AuIn2Sn2 (Aea2)

The starting structure is that of AuSn4 (Aea2), with half of the Sn replaced by In in one ordered arrangement.

We optimised the atoms and lattice with plane-wave PBEsol in VASP, keeping the symmetry. For comparison we relaxed it with the machine-learned potential PET-OMat-S.

Computing times, on virtual CPUs of a shared server
Method | k-points | One run
PBEsol (VASP) | 5×5×5 | 3.7 min on 1 CPU
revTPSS (VASP) | 5×5×5 | 4.8 min on 8 CPUs
PET-OMat-S | n/a | under 1 s on 1 CPU
One run is the wall time to compute the 10-atom cell from scratch, at fixed geometry with those k-points, plus any analysis of its bands, orbitals and charges, which differs between methods.

The density of states is a broadened average over interpolated bands, and can be 20% or more from the value at the Fermi level itself. PBEsol: This metal's shear constants change too much with the k-mesh or smearing to give.

The crystal is orthorhombic, Aea2 (No. 41), with a = 6.292 Å, b = 6.558 Å, c = 11.829 Å. Its sites are In 8b (0.172, 0.170, 0.3604); Sn 8b (0.163, 0.332, 0.1228); Au 4a (0, 0, 0.9935).

At 0 K, PBEsol finds no imaginary vibration at the zone centre.

Property | PBEsol | PET-OMat-S
Formation energy (eV/atom) | −0.129 | −0.123
Bulk modulus (GPa) | 59 | 48
Density of states within 0.4 eV of E_F (states/eV per atom) | 0.41 | n/a